Relaxed structures: TiPt2SSe5

Biaxial strain was applied to TiPt2SSe5 in the (0001) plane. Positive strain is tensile. The atoms and the rest of the lattice relaxed, so that the only stress is the imposed one.

TiPt2SSe5 (P3m1), relaxed in rev-vdW-DF2 (VASP):
{"group": "P3m1", "cell": {"a": 3.667, "c": 16.157}, "sites": [["Pt", "1b", "1/3", "2/3", 0.6655], ["Pt", "1b", "1/3", "2/3", 0.9946], ["S", "1a", 0, 0, 0.5909], ["Se", "1a", 0, 0, 0.2448], ["Se", "1a", 0, 0, 0.9109], ["Se", "1c", "2/3", "1/3", 0.0787], ["Se", "1c", "2/3", "1/3", 0.4291], ["Se", "1c", "2/3", "1/3", 0.748], ["Ti", "1b", "1/3", "2/3", 0.3374]]}

TiPt2SSe5 (P3m1), +1% biaxial strain in the (0001) plane, relaxed in r2SCAN+D3(BJ) (VASP):
{"group": "P3m1", "cell": {"a": 3.675, "c": 16.385}, "sites": [["Pt", "1b", "1/3", "2/3", 0.6661], ["Pt", "1b", "1/3", "2/3", 0.9939], ["S", "1a", 0, 0, 0.5938], ["Se", "1a", 0, 0, 0.248], ["Se", "1a", 0, 0, 0.9133], ["Se", "1c", "2/3", "1/3", 0.075], ["Se", "1c", "2/3", "1/3", 0.4268], ["Se", "1c", "2/3", "1/3", 0.7455], ["Ti", "1b", "1/3", "2/3", 0.3377]]}

TiPt2SSe5 (P3m1), +1% biaxial strain in the (0001) plane, relaxed in rev-vdW-DF2 (VASP):
{"group": "P3m1", "cell": {"a": 3.704, "c": 15.918}, "sites": [["Pt", "1b", "1/3", "2/3", 0.6675], ["Pt", "1b", "1/3", "2/3", 0.9929], ["S", "1a", 0, 0, 0.5928], ["Se", "1a", 0, 0, 0.2441], ["Se", "1a", 0, 0, 0.9094], ["Se", "1c", "2/3", "1/3", 0.077], ["Se", "1c", "2/3", "1/3", 0.4293], ["Se", "1c", "2/3", "1/3", 0.7497], ["Ti", "1b", "1/3", "2/3", 0.3372]]}

TiPt2SSe5 (P3m1), +2% biaxial strain in the (0001) plane, relaxed in r2SCAN+D3(BJ) (VASP):
{"group": "P3m1", "cell": {"a": 3.712, "c": 16.143}, "sites": [["Pt", "1b", "1/3", "2/3", 0.6681], ["Pt", "1b", "1/3", "2/3", 0.9921], ["S", "1a", 0, 0, 0.5957], ["Se", "1a", 0, 0, 0.2474], ["Se", "1a", 0, 0, 0.9116], ["Se", "1c", "2/3", "1/3", 0.0732], ["Se", "1c", "2/3", "1/3", 0.427], ["Se", "1c", "2/3", "1/3", 0.7472], ["Ti", "1b", "1/3", "2/3", 0.3376]]}

TiPt2SSe5 (P3m1), +2% biaxial strain in the (0001) plane, relaxed in rev-vdW-DF2 (VASP):
{"group": "P3m1", "cell": {"a": 3.741, "c": 15.696}, "sites": [["Pt", "1b", "1/3", "2/3", 0.6693], ["Pt", "1b", "1/3", "2/3", 0.9914], ["S", "1a", 0, 0, 0.5945], ["Se", "1a", 0, 0, 0.2435], ["Se", "1a", 0, 0, 0.9081], ["Se", "1c", "2/3", "1/3", 0.0755], ["Se", "1c", "2/3", "1/3", 0.4293], ["Se", "1c", "2/3", "1/3", 0.7512], ["Ti", "1b", "1/3", "2/3", 0.3371]]}

TiPt2SSe5 (P3m1), +3% biaxial strain in the (0001) plane, relaxed in r2SCAN+D3(BJ) (VASP):
{"group": "P3m1", "cell": {"a": 3.748, "c": 15.906}, "sites": [["Pt", "1b", "1/3", "2/3", 0.6693], ["Pt", "1b", "1/3", "2/3", 0.9912], ["S", "1a", 0, 0, 0.5969], ["Se", "1a", 0, 0, 0.2467], ["Se", "1a", 0, 0, 0.9108], ["Se", "1c", "2/3", "1/3", 0.0724], ["Se", "1c", "2/3", "1/3", 0.4271], ["Se", "1c", "2/3", "1/3", 0.7482], ["Ti", "1b", "1/3", "2/3", 0.3374]]}

TiPt2SSe5 (P3m1), +3% biaxial strain in the (0001) plane, relaxed in rev-vdW-DF2 (VASP):
{"group": "P3m1", "cell": {"a": 3.777, "c": 15.516}, "sites": [["Pt", "1b", "1/3", "2/3", 0.6699], ["Pt", "1b", "1/3", "2/3", 0.991], ["S", "1a", 0, 0, 0.5955], ["Se", "1a", 0, 0, 0.2432], ["Se", "1a", 0, 0, 0.908], ["Se", "1c", "2/3", "1/3", 0.0748], ["Se", "1c", "2/3", "1/3", 0.4292], ["Se", "1c", "2/3", "1/3", 0.7514], ["Ti", "1b", "1/3", "2/3", 0.337]]}

TiPt2SSe5 (P3m1), +3% biaxial strain in the (0001) plane, other dimensions held, relaxed in r2SCAN+D3(BJ) (VASP):
{"group": "P3m1", "cell": {"a": 3.748, "c": 16.648}, "sites": [["Pt", "1b", "1/3", "2/3", 0.6676], ["Pt", "1b", "1/3", "2/3", 0.9927], ["S", "1a", 0, 0, 0.5982], ["Se", "1a", 0, 0, 0.2507], ["Se", "1a", 0, 0, 0.9153], ["Se", "1c", "2/3", "1/3", 0.0705], ["Se", "1c", "2/3", "1/3", 0.4238], ["Se", "1c", "2/3", "1/3", 0.7436], ["Ti", "1b", "1/3", "2/3", 0.3376]]}

TiPt2SSe5 (P3m1), +3% biaxial strain in the (0001) plane, other dimensions held, relaxed in rev-vdW-DF2 (VASP):
{"group": "P3m1", "cell": {"a": 3.777, "c": 16.157}, "sites": [["Pt", "1b", "1/3", "2/3", 0.6695], ["Pt", "1b", "1/3", "2/3", 0.9916], ["S", "1a", 0, 0, 0.5976], ["Se", "1a", 0, 0, 0.2465], ["Se", "1a", 0, 0, 0.9114], ["Se", "1c", "2/3", "1/3", 0.0725], ["Se", "1c", "2/3", "1/3", 0.426], ["Se", "1c", "2/3", "1/3", 0.7482], ["Ti", "1b", "1/3", "2/3", 0.3368]]}
